Relaxed structures: C13H16Ru

Hydrostatic pressure was applied to C13H16Ru. The atoms and the lattice relaxed at each pressure.

C13H16Ru (P212121), relaxed in HSE06+D3 (VASP):
{"group": "P2_12_12_1", "cell": {"a": 7.761, "b": 10.947, "c": 12.171}, "sites": [["C", "4a", 0.0298, 0.1776, 0.5557], ["C", "4a", 0.0537, 0.6953, 0.833], ["C", "4a", 0.0696, 0.6834, 0.1471], ["C", "4a", 0.0707, 0.6311, 0.0338], ["C", "4a", 0.135, 0.041, 0.076], ["C", "4a", 0.1357, 0.0005, 0.9651], ["C", "4a", 0.147, 0.4881, 0.8922], ["C", "4a", 0.1508, 0.5797, 0.7995], ["C", "4a", 0.1645, 0.7961, 0.5265], ["C", "4a", 0.1688, 0.8337, 0.4156], ["C", "4a", 0.1697, 0.5268, 0.0034], ["C", "4a", 0.2308, 0.0643, 0.8846], ["C", "4a", 0.2343, 0.1426, 0.1065], ["H", "4a", 0.0435, 0.2196, 0.7282], ["H", "4a", 0.0561, 0.2237, 0.3351], ["H", "4a", 0.061, 0.9916, 0.1368], ["H", "4a", 0.0636, 0.9197, 0.943], ["H", "4a", 0.0814, 0.7216, 0.5508], ["H", "4a", 0.0907, 0.7867, 0.3554], ["H", "4a", 0.092, 0.5386, 0.7268], ["H", "4a", 0.0983, 0.6143, 0.2091], ["H", "4a", 0.1234, 0.2472, 0.533], ["H", "4a", 0.1419, 0.7736, 0.8367], ["H", "4a", 0.1654, 0.7563, 0.1545], ["H", "4a", 0.1989, 0.3987, 0.8719], ["H", "4a", 0.2155, 0.3992, 0.2758], ["H", "4a", 0.2292, 0.0335, 0.8], ["H", "4a", 0.2386, 0.1717, 0.1912], ["H", "4a", 0.2421, 0.4756, 0.064], ["Ru", "4a", 0.0945, 0.9899, 0.5211]]}

C13H16Ru (P212121), relaxed in rVV10 (our DFT code):
{"group": "P2_12_12_1", "cell": {"a": 7.715, "b": 10.872, "c": 12.088}, "sites": [["C", "4a", 0.0265, 0.1829, 0.556], ["C", "4a", 0.0576, 0.6997, 0.8309], ["C", "4a", 0.073, 0.6865, 0.1495], ["C", "4a", 0.0747, 0.6341, 0.0344], ["C", "4a", 0.125, 0.0429, 0.0762], ["C", "4a", 0.1261, 0.0019, 0.9636], ["C", "4a", 0.1526, 0.4887, 0.8905], ["C", "4a", 0.1557, 0.5821, 0.7968], ["C", "4a", 0.1714, 0.7917, 0.5264], ["C", "4a", 0.1743, 0.5278, 0.0035], ["C", "4a", 0.1755, 0.8297, 0.4138], ["C", "4a", 0.2226, 0.0669, 0.882], ["C", "4a", 0.2253, 0.146, 0.1073], ["H", "4a", 0.0411, 0.2241, 0.7312], ["H", "4a", 0.0496, 0.9929, 0.1377], ["H", "4a", 0.0523, 0.9205, 0.9411], ["H", "4a", 0.0541, 0.2277, 0.3324], ["H", "4a", 0.0879, 0.7158, 0.5512], ["H", "4a", 0.0959, 0.5406, 0.723], ["H", "4a", 0.0963, 0.7819, 0.353], ["H", "4a", 0.1009, 0.6159, 0.2122], ["H", "4a", 0.1207, 0.2535, 0.5327], ["H", "4a", 0.1474, 0.7789, 0.8344], ["H", "4a", 0.1705, 0.7601, 0.1577], ["H", "4a", 0.2043, 0.3979, 0.8697], ["H", "4a", 0.2088, 0.3964, 0.2729], ["H", "4a", 0.2206, 0.0361, 0.7961], ["H", "4a", 0.2292, 0.1756, 0.1931], ["H", "4a", 0.2469, 0.4756, 0.0651], ["Ru", "4a", 0.0963, 0.9905, 0.5215]]}

C13H16Ru (P212121), at 2 GPa, relaxed in HSE06+D3 (VASP):
{"group": "P2_12_12_1", "cell": {"a": 7.446, "b": 10.575, "c": 11.695}, "sites": [["C", "4a", 0.021, 0.185, 0.5534], ["C", "4a", 0.0692, 0.7039, 0.8321], ["C", "4a", 0.0822, 0.6339, 0.0389], ["C", "4a", 0.0832, 0.6873, 0.1566], ["C", "4a", 0.1209, 0.0331, 0.0708], ["C", "4a", 0.1287, 0.0027, 0.9529], ["C", "4a", 0.1551, 0.4869, 0.89], ["C", "4a", 0.1607, 0.5822, 0.7944], ["C", "4a", 0.1654, 0.8218, 0.42], ["C", "4a", 0.1691, 0.7938, 0.5377], ["C", "4a", 0.1814, 0.525, 0.0059], ["C", "4a", 0.2215, 0.1347, 0.1133], ["C", "4a", 0.2339, 0.0755, 0.8772], ["H", "4a", 0.0278, 0.2363, 0.7316], ["H", "4a", 0.0408, 0.9756, 0.1276], ["H", "4a", 0.0425, 0.2367, 0.3267], ["H", "4a", 0.0547, 0.9222, 0.9219], ["H", "4a", 0.0788, 0.7679, 0.3643], ["H", "4a", 0.084, 0.7196, 0.5708], ["H", "4a", 0.0926, 0.5422, 0.7202], ["H", "4a", 0.102, 0.6143, 0.2212], ["H", "4a", 0.1149, 0.2585, 0.5285], ["H", "4a", 0.1684, 0.7798, 0.8402], ["H", "4a", 0.1913, 0.7566, 0.1655], ["H", "4a", 0.2005, 0.4, 0.2664], ["H", "4a", 0.2045, 0.3936, 0.868], ["H", "4a", 0.2212, 0.1556, 0.2034], ["H", "4a", 0.2376, 0.0518, 0.7872], ["H", "4a", 0.2452, 0.5304, 0.5679], ["Ru", "4a", 0.0942, 0.9915, 0.5198]]}

C13H16Ru (P212121), at 2 GPa, relaxed in rVV10 (our DFT code):
{"group": "P2_12_12_1", "cell": {"a": 7.481, "b": 10.563, "c": 11.658}, "sites": [["C", "4a", 0.0158, 0.1895, 0.5534], ["C", "4a", 0.075, 0.7072, 0.8308], ["C", "4a", 0.0866, 0.6363, 0.0396], ["C", "4a", 0.0882, 0.6889, 0.1589], ["C", "4a", 0.1146, 0.0323, 0.0685], ["C", "4a", 0.1243, 0.0052, 0.9488], ["C", "4a", 0.1596, 0.4872, 0.8889], ["C", "4a", 0.1645, 0.5834, 0.7924], ["C", "4a", 0.1686, 0.8168, 0.4211], ["C", "4a", 0.1747, 0.7917, 0.5408], ["C", "4a", 0.1848, 0.5256, 0.0061], ["C", "4a", 0.2141, 0.1339, 0.1147], ["C", "4a", 0.2314, 0.0807, 0.8747], ["H", "4a", 0.021, 0.2412, 0.7338], ["H", "4a", 0.0336, 0.9726, 0.1242], ["H", "4a", 0.0363, 0.2408, 0.3242], ["H", "4a", 0.0499, 0.9255, 0.9148], ["H", "4a", 0.0805, 0.7614, 0.3669], ["H", "4a", 0.0905, 0.7176, 0.5765], ["H", "4a", 0.0945, 0.5435, 0.718], ["H", "4a", 0.1033, 0.6141, 0.2234], ["H", "4a", 0.1094, 0.264, 0.5283], ["H", "4a", 0.1765, 0.7823, 0.8395], ["H", "4a", 0.1963, 0.3995, 0.2633], ["H", "4a", 0.1986, 0.7568, 0.1694], ["H", "4a", 0.2074, 0.3928, 0.8665], ["H", "4a", 0.2113, 0.1526, 0.2061], ["H", "4a", 0.2364, 0.0594, 0.7832], ["H", "4a", 0.2429, 0.5307, 0.569], ["Ru", "4a", 0.0943, 0.9925, 0.5197]]}

C13H16Ru (P212121), at 2 GPa, relaxed in r2SCAN+D3(BJ) (our DFT code):
{"group": "P2_12_12_1", "cell": {"a": 7.414, "b": 10.525, "c": 11.635}, "sites": [["C", "4a", 0.0193, 0.1871, 0.5527], ["C", "4a", 0.0723, 0.7065, 0.8323], ["C", "4a", 0.0847, 0.6344, 0.0396], ["C", "4a", 0.0865, 0.6866, 0.1585], ["C", "4a", 0.1165, 0.0336, 0.0701], ["C", "4a", 0.125, 0.0041, 0.9512], ["C", "4a", 0.1564, 0.4868, 0.8888], ["C", "4a", 0.1622, 0.5834, 0.7931], ["C", "4a", 0.1665, 0.8194, 0.4199], ["C", "4a", 0.1708, 0.7923, 0.5389], ["C", "4a", 0.1834, 0.5243, 0.0057], ["C", "4a", 0.2181, 0.1352, 0.114], ["C", "4a", 0.2319, 0.0779, 0.8757], ["H", "4a", 0.0236, 0.2411, 0.732], ["H", "4a", 0.0359, 0.9751, 0.1266], ["H", "4a", 0.0394, 0.2365, 0.3241], ["H", "4a", 0.0497, 0.9241, 0.9191], ["H", "4a", 0.0786, 0.7652, 0.3647], ["H", "4a", 0.0848, 0.7185, 0.5732], ["H", "4a", 0.0924, 0.5442, 0.7187], ["H", "4a", 0.1049, 0.6122, 0.2226], ["H", "4a", 0.113, 0.2612, 0.527], ["H", "4a", 0.1738, 0.7813, 0.842], ["H", "4a", 0.195, 0.756, 0.1683], ["H", "4a", 0.1982, 0.3993, 0.2646], ["H", "4a", 0.2047, 0.3928, 0.8661], ["H", "4a", 0.2174, 0.1552, 0.2048], ["H", "4a", 0.2359, 0.0549, 0.785], ["H", "4a", 0.2443, 0.5323, 0.5679], ["Ru", "4a", 0.095, 0.9919, 0.5198]]}

C13H16Ru (P212121), at 4 GPa, relaxed in HSE06+D3 (VASP):
{"group": "P2_12_12_1", "cell": {"a": 7.305, "b": 10.295, "c": 11.477}, "sites": [["C", "4a", 0.0272, 0.188, 0.5611], ["C", "4a", 0.0623, 0.7062, 0.8218], ["C", "4a", 0.0757, 0.6925, 0.1527], ["C", "4a", 0.0794, 0.6376, 0.0331], ["C", "4a", 0.1115, 0.0385, 0.0733], ["C", "4a", 0.1213, 0.9981, 0.9556], ["C", "4a", 0.1538, 0.4851, 0.883], ["C", "4a", 0.1597, 0.5822, 0.7854], ["C", "4a", 0.1681, 0.8251, 0.4122], ["C", "4a", 0.1732, 0.7872, 0.53], ["C", "4a", 0.181, 0.5255, 0.0007], ["C", "4a", 0.2129, 0.1461, 0.1101], ["C", "4a", 0.2286, 0.0671, 0.8744], ["H", "4a", 0.029, 0.9841, 0.1343], ["H", "4a", 0.0379, 0.2363, 0.7434], ["H", "4a", 0.0471, 0.9129, 0.9292], ["H", "4a", 0.0555, 0.2398, 0.3322], ["H", "4a", 0.0782, 0.7753, 0.3529], ["H", "4a", 0.086, 0.7095, 0.56], ["H", "4a", 0.0932, 0.5397, 0.7096], ["H", "4a", 0.0968, 0.6178, 0.2185], ["H", "4a", 0.1239, 0.2626, 0.5356], ["H", "4a", 0.1597, 0.7865, 0.8284], ["H", "4a", 0.1813, 0.7664, 0.1632], ["H", "4a", 0.1985, 0.3984, 0.258], ["H", "4a", 0.2044, 0.3893, 0.8613], ["H", "4a", 0.2104, 0.1747, 0.2], ["H", "4a", 0.2334, 0.0361, 0.7843], ["H", "4a", 0.2448, 0.5302, 0.5646], ["Ru", "4a", 0.0989, 0.9908, 0.5235]]}

C13H16Ru (P212121), at 4 GPa, relaxed in rVV10 (our DFT code):
{"group": "P2_12_12_1", "cell": {"a": 7.372, "b": 10.304, "c": 11.494}, "sites": [["C", "4a", 0.0241, 0.1913, 0.563], ["C", "4a", 0.0644, 0.708, 0.8187], ["C", "4a", 0.0778, 0.6946, 0.152], ["C", "4a", 0.0821, 0.64, 0.0314], ["C", "4a", 0.1058, 0.0394, 0.071], ["C", "4a", 0.1188, 0.9994, 0.9525], ["C", "4a", 0.157, 0.4851, 0.8811], ["C", "4a", 0.1623, 0.5828, 0.7828], ["C", "4a", 0.1704, 0.822, 0.4115], ["C", "4a", 0.1785, 0.7844, 0.5303], ["C", "4a", 0.1829, 0.5266, 0.9993], ["C", "4a", 0.2056, 0.1479, 0.1094], ["C", "4a", 0.2279, 0.0695, 0.8721], ["H", "4a", 0.0219, 0.9848, 0.1315], ["H", "4a", 0.0363, 0.2368, 0.747], ["H", "4a", 0.045, 0.9143, 0.9247], ["H", "4a", 0.0529, 0.2427, 0.3333], ["H", "4a", 0.0792, 0.7718, 0.353], ["H", "4a", 0.0929, 0.7059, 0.5613], ["H", "4a", 0.0969, 0.5397, 0.7066], ["H", "4a", 0.097, 0.6189, 0.218], ["H", "4a", 0.12, 0.2665, 0.5376], ["H", "4a", 0.1613, 0.7891, 0.824], ["H", "4a", 0.1837, 0.7686, 0.1635], ["H", "4a", 0.1958, 0.3972, 0.2561], ["H", "4a", 0.1996, 0.1767, 0.1997], ["H", "4a", 0.2067, 0.3885, 0.8594], ["H", "4a", 0.2345, 0.0386, 0.7814], ["H", "4a", 0.2439, 0.5294, 0.564], ["Ru", "4a", 0.0992, 0.9911, 0.5245]]}

C13H16Ru (P212121), at 8 GPa, relaxed in rVV10 (our DFT code):
{"group": "P2_12_12_1", "cell": {"a": 7.191, "b": 10.038, "c": 11.227}, "sites": [["C", "4a", 0.0269, 0.1941, 0.5665], ["C", "4a", 0.0639, 0.7121, 0.8132], ["C", "4a", 0.0762, 0.6983, 0.1526], ["C", "4a", 0.0827, 0.6425, 0.0299], ["C", "4a", 0.0981, 0.0403, 0.074], ["C", "4a", 0.1116, 0.9969, 0.9537], ["C", "4a", 0.1582, 0.4839, 0.8765], ["C", "4a", 0.1655, 0.5843, 0.7768], ["C", "4a", 0.1726, 0.8216, 0.4084], ["C", "4a", 0.1815, 0.78, 0.5289], ["C", "4a", 0.1855, 0.5262, 0.9973], ["C", "4a", 0.1993, 0.1527, 0.1106], ["C", "4a", 0.2228, 0.0668, 0.87], ["H", "4a", 0.014, 0.9849, 0.1373], ["H", "4a", 0.0365, 0.909, 0.9272], ["H", "4a", 0.038, 0.2423, 0.7544], ["H", "4a", 0.0589, 0.2461, 0.3337], ["H", "4a", 0.0778, 0.7726, 0.3481], ["H", "4a", 0.0922, 0.7002, 0.5595], ["H", "4a", 0.0967, 0.6207, 0.2199], ["H", "4a", 0.0992, 0.5403, 0.6987], ["H", "4a", 0.1256, 0.2703, 0.5394], ["H", "4a", 0.1618, 0.7956, 0.8201], ["H", "4a", 0.1823, 0.7757, 0.1649], ["H", "4a", 0.1891, 0.3956, 0.2496], ["H", "4a", 0.1936, 0.1837, 0.2022], ["H", "4a", 0.2078, 0.3848, 0.8539], ["H", "4a", 0.229, 0.033, 0.7777], ["H", "4a", 0.2415, 0.5316, 0.5636], ["Ru", "4a", 0.1023, 0.9909, 0.5267]]}

C13H16Ru (P212121), at 8 GPa, relaxed in r2SCAN+D3(BJ) (our DFT code):
{"group": "P2_12_12_1", "cell": {"a": 7.125, "b": 9.959, "c": 11.181}, "sites": [["C", "4a", 0.0289, 0.1927, 0.5661], ["C", "4a", 0.0626, 0.7114, 0.8139], ["C", "4a", 0.0742, 0.6977, 0.1527], ["C", "4a", 0.0817, 0.6418, 0.0302], ["C", "4a", 0.1005, 0.04, 0.0738], ["C", "4a", 0.1144, 0.9962, 0.9537], ["C", "4a", 0.1571, 0.483, 0.8772], ["C", "4a", 0.1633, 0.5833, 0.7772], ["C", "4a", 0.1689, 0.8219, 0.4089], ["C", "4a", 0.1777, 0.7802, 0.5293], ["C", "4a", 0.1854, 0.5255, 0.9977], ["C", "4a", 0.2024, 0.1523, 0.1107], ["C", "4a", 0.2262, 0.0662, 0.8703], ["H", "4a", 0.0156, 0.9846, 0.1366], ["H", "4a", 0.039, 0.9082, 0.9274], ["H", "4a", 0.0392, 0.2423, 0.7535], ["H", "4a", 0.0604, 0.247, 0.3348], ["H", "4a", 0.0739, 0.7728, 0.3488], ["H", "4a", 0.0874, 0.7009, 0.5601], ["H", "4a", 0.092, 0.6197, 0.2197], ["H", "4a", 0.095, 0.5388, 0.7002], ["H", "4a", 0.1276, 0.269, 0.5391], ["H", "4a", 0.1611, 0.7946, 0.8213], ["H", "4a", 0.1819, 0.7739, 0.1659], ["H", "4a", 0.1916, 0.397, 0.2485], ["H", "4a", 0.1966, 0.1832, 0.2021], ["H", "4a", 0.2079, 0.384, 0.8551], ["H", "4a", 0.2322, 0.0325, 0.7783], ["H", "4a", 0.2411, 0.5323, 0.5637], ["Ru", "4a", 0.1013, 0.9904, 0.5265]]}
